Relaxed structures: TaW3N4

In TaW3N4, one N atom in 16 (next to 3 Ta and 3 W) was replaced by C, O or S. All runs used one cell of 32 atoms, in which the atoms and the lattice relaxed.

TaW3N4 (P-6m2), relaxed in r2SCAN:
{"group": "P-6m2", "cell": {"a": 2.874, "c": 11.545}, "sites": [["N", "2i", "2/3", "1/3", 0.1261], ["N", "2i", "2/3", "1/3", 0.3722], ["Ta", "1a", 0, 0, 0], ["W", "1b", 0, 0, 0.5], ["W", "2g", 0, 0, 0.2505]]}

TaW3N4 (P-6m2), relaxed in PBEsol:
{"group": "P-6m2", "cell": {"a": 2.863, "c": 11.488}, "sites": [["N", "2i", "2/3", "1/3", 0.1261], ["N", "2i", "2/3", "1/3", 0.3724], ["Ta", "1a", 0, 0, 0], ["W", "1b", 0, 0, 0.5], ["W", "2g", 0, 0, 0.2506]]}

TaW3N4 (P-6m2), relaxed in r2SCAN+rVV10:
{"group": "P-6m2", "cell": {"a": 2.868, "c": 11.528}, "sites": [["N", "2i", "2/3", "1/3", 0.1261], ["N", "2i", "2/3", "1/3", 0.3723], ["Ta", "1a", 0, 0, 0], ["W", "1b", 0, 0, 0.5], ["W", "2g", 0, 0, 0.2505]]}

TaW3N4 (P-6m2), relaxed in HSEsol:
{"group": "P-6m2", "cell": {"a": 2.848, "c": 11.419}, "sites": [["N", "2i", "2/3", "1/3", 0.1262], ["N", "2i", "2/3", "1/3", 0.3721], ["Ta", "1a", 0, 0, 0], ["W", "1b", 0, 0, 0.5], ["W", "2g", 0, 0, 0.2507]]}

TaW3N4 (P-6m2), relaxed in HSE06:
{"group": "P-6m2", "cell": {"a": 2.863, "c": 11.486}, "sites": [["N", "2i", "2/3", "1/3", 0.1261], ["N", "2i", "2/3", "1/3", 0.3718], ["Ta", "1a", 0, 0, 0], ["W", "1b", 0, 0, 0.5], ["W", "2g", 0, 0, 0.2507]]}

C substituting for N (next to 3 Ta and 3 W) in TaW3N4 (P-6m2), 1 in 16, relaxed in r2SCAN:
{"group": "P3m1", "cell": {"a": 5.764, "c": 11.507}, "sites": [["C", "1a", 0, 0, 0.8704], ["N", "1a", 0, 0, 0.1276], ["N", "1a", 0, 0, 0.3732], ["N", "1a", 0, 0, 0.6255], ["N", "3d", 0.0012, 0.5006, 0.8728], ["N", "3d", 0.5003, 0.0007, 0.3732], ["N", "3d", 0.5006, 0.0012, 0.1269], ["N", "3d", 0.501, 0.002, 0.6279], ["Ta", "1c", "2/3", "1/3", 0.9995], ["Ta", "3d", 0.1665, 0.333, 0.9996], ["W", "1c", "2/3", "1/3", 0.2505], ["W", "1c", "2/3", "1/3", 0.5004], ["W", "1c", "2/3", "1/3", 0.7493], ["W", "3d", 0.1654, 0.3307, 0.7499], ["W", "3d", 0.1674, 0.3347, 0.251], ["W", "3d", 0.1678, 0.3355, 0.4999]]}

C substituting for N (next to 3 Ta and 3 W) in TaW3N4 (P-6m2), 1 in 16, relaxed in PBEsol:
{"group": "P3m1", "cell": {"a": 5.739, "c": 11.46}, "sites": [["C", "1a", 0, 0, 0.8705], ["N", "1a", 0, 0, 0.1273], ["N", "1a", 0, 0, 0.3732], ["N", "1a", 0, 0, 0.6258], ["N", "3d", 0.001, 0.5005, 0.8728], ["N", "3d", 0.5002, 0.0004, 0.3733], ["N", "3d", 0.5006, 0.0012, 0.127], ["N", "3d", 0.501, 0.0021, 0.6277], ["Ta", "1c", "2/3", "1/3", 0.9996], ["Ta", "3d", 0.1666, 0.3331, 0.9997], ["W", "1c", "2/3", "1/3", 0.2508], ["W", "1c", "2/3", "1/3", 0.5003], ["W", "1c", "2/3", "1/3", 0.7492], ["W", "3d", 0.1658, 0.3316, 0.7497], ["W", "3d", 0.1671, 0.3342, 0.2509], ["W", "3d", 0.1672, 0.3345, 0.5]]}

C substituting for N (next to 3 Ta and 3 W) in TaW3N4 (P-6m2), 1 in 16, relaxed in r2SCAN+rVV10:
{"group": "P3m1", "cell": {"a": 5.751, "c": 11.492}, "sites": [["C", "1a", 0, 0, 0.8704], ["N", "1a", 0, 0, 0.1276], ["N", "1a", 0, 0, 0.3733], ["N", "1a", 0, 0, 0.6255], ["N", "3d", 0.0012, 0.5006, 0.8727], ["N", "3d", 0.5004, 0.0008, 0.3732], ["N", "3d", 0.5006, 0.0012, 0.1269], ["N", "3d", 0.501, 0.002, 0.628], ["Ta", "1c", "2/3", "1/3", 0.9995], ["Ta", "3d", 0.1665, 0.333, 0.9996], ["W", "1c", "2/3", "1/3", 0.2505], ["W", "1c", "2/3", "1/3", 0.5004], ["W", "1c", "2/3", "1/3", 0.7494], ["W", "3d", 0.1655, 0.331, 0.7499], ["W", "3d", 0.1674, 0.3349, 0.2509], ["W", "3d", 0.1681, 0.3362, 0.4999]]}

O substituting for N (next to 3 Ta and 3 W) in TaW3N4 (P-6m2), 1 in 16, relaxed in r2SCAN (doubtful: the cells may differ in a second way, such as a distortion that only some of them made, so their differences needn't come from the stated change):
{"group": "P3m1", "cell": {"a": 5.762, "c": 11.617}, "sites": [["N", "1a", 0, 0, 0.128], ["N", "1a", 0, 0, 0.3651], ["N", "1a", 0, 0, 0.6361], ["N", "3d", 0.0014, 0.5007, 0.1282], ["N", "3d", 0.0049, 0.5025, 0.3699], ["N", "3d", 0.5009, 0.0018, 0.879], ["N", "3d", 0.5044, 0.0087, 0.6162], ["O", "1a", 0, 0, 0.8883], ["Ta", "1c", "2/3", "1/3", 0.0018], ["Ta", "3d", 0.1681, 0.3362, 0.0026], ["W", "1c", "2/3", "1/3", 0.2518], ["W", "1c", "2/3", "1/3", 0.4933], ["W", "1c", "2/3", "1/3", 0.7468], ["W", "3d", 0.1552, 0.3103, 0.5028], ["W", "3d", 0.1656, 0.3312, 0.2504], ["W", "3d", 0.1842, 0.3684, 0.7472]]}

O substituting for N (next to 3 Ta and 3 W) in TaW3N4 (P-6m2), 1 in 16, relaxed in PBEsol:
{"group": "P3m1", "cell": {"a": 5.729, "c": 11.546}, "sites": [["N", "1a", 0, 0, 0.1289], ["N", "1a", 0, 0, 0.374], ["N", "1a", 0, 0, 0.6345], ["N", "3d", 0.0005, 0.5002, 0.3713], ["N", "3d", 0.0005, 0.5002, 0.874], ["N", "3d", 0.0011, 0.5006, 0.1268], ["N", "3d", 0.5003, 0.0007, 0.6202], ["O", "1a", 0, 0, 0.8926], ["Ta", "1c", "2/3", "1/3", 0.0013], ["Ta", "3d", 0.1683, 0.3366, 0.0023], ["W", "1c", "2/3", "1/3", 0.2521], ["W", "1c", "2/3", "1/3", 0.4995], ["W", "1c", "2/3", "1/3", 0.7498], ["W", "3d", 0.1657, 0.3315, 0.4988], ["W", "3d", 0.1666, 0.3332, 0.2511], ["W", "3d", 0.1732, 0.3464, 0.7446]]}

O substituting for N (next to 3 Ta and 3 W) in TaW3N4 (P-6m2), 1 in 16, relaxed in r2SCAN+rVV10 (doubtful: the cells may differ in a second way, such as a distortion that only some of them made, so their differences needn't come from the stated change):
{"group": "P3m1", "cell": {"a": 5.746, "c": 11.595}, "sites": [["N", "1a", 0, 0, 0.128], ["N", "1a", 0, 0, 0.3659], ["N", "1a", 0, 0, 0.6364], ["N", "3d", 0.0013, 0.5007, 0.128], ["N", "3d", 0.0047, 0.5024, 0.3704], ["N", "3d", 0.5009, 0.0018, 0.8785], ["N", "3d", 0.5037, 0.0074, 0.6166], ["O", "1a", 0, 0, 0.8875], ["Ta", "1c", "2/3", "1/3", 0.0019], ["Ta", "3d", 0.1681, 0.3362, 0.0024], ["W", "1c", "2/3", "1/3", 0.252], ["W", "1c", "2/3", "1/3", 0.4939], ["W", "1c", "2/3", "1/3", 0.7474], ["W", "3d", 0.156, 0.3119, 0.5023], ["W", "3d", 0.1658, 0.3316, 0.2504], ["W", "3d", 0.183, 0.3661, 0.7471]]}

O substituting for N (next to 3 Ta and 3 W) in TaW3N4 (P-6m2), 1 in 16, relaxed in HSEsol (doubtful: the cells may differ in a second way, such as a distortion that only some of them made, so their differences needn't come from the stated change):
{"group": "P3m1", "cell": {"a": 5.719, "c": 11.479}, "sites": [["N", "1a", 0, 0, 0.1282], ["N", "1a", 0, 0, 0.3639], ["N", "1a", 0, 0, 0.6346], ["N", "3d", 0.0015, 0.5008, 0.1287], ["N", "3d", 0.0069, 0.5034, 0.3692], ["N", "3d", 0.5013, 0.0027, 0.8799], ["N", "3d", 0.5057, 0.0113, 0.6154], ["O", "1a", 0, 0, 0.8879], ["Ta", "1c", "2/3", "1/3", 0.0019], ["Ta", "3d", 0.168, 0.3359, 0.0028], ["W", "1c", "2/3", "1/3", 0.2518], ["W", "1c", "2/3", "1/3", 0.4918], ["W", "1c", "2/3", "1/3", 0.7451], ["W", "3d", 0.1543, 0.3085, 0.5038], ["W", "3d", 0.1647, 0.3293, 0.2509], ["W", "3d", 0.1863, 0.3725, 0.7475]]}

O substituting for N (next to 3 Ta and 3 W) in TaW3N4 (P-6m2), 1 in 16, relaxed in HSE06 (doubtful: the cells may differ in a second way, such as a distortion that only some of them made, so their differences needn't come from the stated change):
{"group": "P3m1", "cell": {"a": 5.752, "c": 11.55}, "sites": [["N", "1a", 0, 0, 0.1285], ["N", "1a", 0, 0, 0.3637], ["N", "1a", 0, 0, 0.6345], ["N", "3d", 0.0015, 0.5007, 0.1289], ["N", "3d", 0.0068, 0.5034, 0.3685], ["N", "3d", 0.5013, 0.0026, 0.8807], ["N", "3d", 0.506, 0.012, 0.6146], ["O", "1a", 0, 0, 0.8887], ["Ta", "1c", "2/3", "1/3", 0.0018], ["Ta", "3d", 0.168, 0.336, 0.0031], ["W", "1c", "2/3", "1/3", 0.2517], ["W", "1c", "2/3", "1/3", 0.4911], ["W", "1c", "2/3", "1/3", 0.7446], ["W", "3d", 0.1537, 0.3074, 0.5042], ["W", "3d", 0.1645, 0.329, 0.2509], ["W", "3d", 0.1873, 0.3745, 0.7476]]}

S substituting for N (next to 3 Ta and 3 W) in TaW3N4 (P-6m2), 1 in 16, relaxed in r2SCAN:
{"group": "P3m1", "cell": {"a": 5.811, "c": 11.646}, "sites": [["N", "1a", 0, 0, 0.1336], ["N", "1a", 0, 0, 0.373], ["N", "1a", 0, 0, 0.6105], ["N", "3d", 0.0008, 0.5004, 0.3738], ["N", "3d", 0.5004, 0.0007, 0.8804], ["N", "3d", 0.5018, 0.0036, 0.133], ["N", "3d", 0.5037, 0.0074, 0.616], ["S", "1a", 0, 0, 0.8687], ["Ta", "1c", "2/3", "1/3", 0.0032], ["Ta", "3d", 0.1712, 0.3424, 0.0068], ["W", "1c", "2/3", "1/3", 0.2532], ["W", "1c", "2/3", "1/3", 0.4986], ["W", "1c", "2/3", "1/3", 0.7507], ["W", "3d", 0.168, 0.336, 0.2528], ["W", "3d", 0.169, 0.338, 0.4978], ["W", "3d", 0.183, 0.366, 0.7423]]}

S substituting for N (next to 3 Ta and 3 W) in TaW3N4 (P-6m2), 1 in 16, relaxed in PBEsol:
{"group": "P3m1", "cell": {"a": 5.781, "c": 11.586}, "sites": [["N", "1a", 0, 0, 0.1326], ["N", "1a", 0, 0, 0.3733], ["N", "1a", 0, 0, 0.6138], ["N", "3d", 0.0004, 0.5002, 0.8779], ["N", "3d", 0.001, 0.5005, 0.3738], ["N", "3d", 0.5019, 0.0038, 0.1323], ["N", "3d", 0.5038, 0.0077, 0.6186], ["S", "1a", 0, 0, 0.8696], ["Ta", "1c", "2/3", "1/3", 0.0024], ["Ta", "3d", 0.1713, 0.3425, 0.0065], ["W", "1c", "2/3", "1/3", 0.2531], ["W", "1c", "2/3", "1/3", 0.4989], ["W", "1c", "2/3", "1/3", 0.7499], ["W", "3d", 0.1677, 0.3354, 0.2528], ["W", "3d", 0.1687, 0.3375, 0.4983], ["W", "3d", 0.1799, 0.3597, 0.742]]}

S substituting for N (next to 3 Ta and 3 W) in TaW3N4 (P-6m2), 1 in 16, relaxed in r2SCAN+rVV10:
{"group": "P3m1", "cell": {"a": 5.795, "c": 11.627}, "sites": [["N", "1a", 0, 0, 0.1336], ["N", "1a", 0, 0, 0.3734], ["N", "1a", 0, 0, 0.6115], ["N", "3d", 0.0007, 0.5003, 0.3739], ["N", "3d", 0.5003, 0.0005, 0.8799], ["N", "3d", 0.5018, 0.0037, 0.1329], ["N", "3d", 0.5036, 0.0071, 0.6161], ["S", "1a", 0, 0, 0.869], ["Ta", "1c", "2/3", "1/3", 0.0031], ["Ta", "3d", 0.1712, 0.3424, 0.0068], ["W", "1c", "2/3", "1/3", 0.2531], ["W", "1c", "2/3", "1/3", 0.4984], ["W", "1c", "2/3", "1/3", 0.7507], ["W", "3d", 0.168, 0.3359, 0.2528], ["W", "3d", 0.1688, 0.3377, 0.4977], ["W", "3d", 0.1824, 0.3648, 0.7423]]}

S substituting for N (next to 3 Ta and 3 W) in TaW3N4 (P-6m2), 1 in 16, relaxed in HSEsol:
{"group": "P3m1", "cell": {"a": 5.757, "c": 11.523}, "sites": [["N", "1a", 0, 0, 0.1347], ["N", "1a", 0, 0, 0.3735], ["N", "1a", 0, 0, 0.6103], ["N", "3d", 0, 0.5, 0.3736], ["N", "3d", 0.5007, 0.0014, 0.8804], ["N", "3d", 0.5019, 0.0038, 0.1334], ["N", "3d", 0.5041, 0.0081, 0.6143], ["S", "1a", 0, 0, 0.8686], ["Ta", "1c", "2/3", "1/3", 0.0036], ["Ta", "3d", 0.1711, 0.3422, 0.0071], ["W", "1c", "2/3", "1/3", 0.2531], ["W", "1c", "2/3", "1/3", 0.4985], ["W", "1c", "2/3", "1/3", 0.7507], ["W", "3d", 0.1684, 0.3367, 0.2532], ["W", "3d", 0.1692, 0.3385, 0.4979], ["W", "3d", 0.1846, 0.3691, 0.7424]]}

S substituting for N (next to 3 Ta and 3 W) in TaW3N4 (P-6m2), 1 in 16, relaxed in HSE06:
{"group": "P3m1", "cell": {"a": 5.799, "c": 11.596}, "sites": [["N", "1a", 0, 0, 0.1356], ["N", "1a", 0, 0, 0.3722], ["N", "1a", 0, 0, 0.6051], ["N", "3d", 0.5001, 0.0001, 0.3739], ["N", "3d", 0.5017, 0.0035, 0.1342], ["N", "3d", 0.5021, 0.0042, 0.8832], ["N", "3d", 0.5032, 0.0063, 0.6107], ["S", "1a", 0, 0, 0.8677], ["Ta", "1c", "2/3", "1/3", 0.0052], ["Ta", "3d", 0.1709, 0.3417, 0.0075], ["W", "1c", "2/3", "1/3", 0.2532], ["W", "1c", "2/3", "1/3", 0.4979], ["W", "1c", "2/3", "1/3", 0.7534], ["W", "3d", 0.168, 0.336, 0.2532], ["W", "3d", 0.1684, 0.3368, 0.4967], ["W", "3d", 0.1893, 0.3787, 0.7437]]}
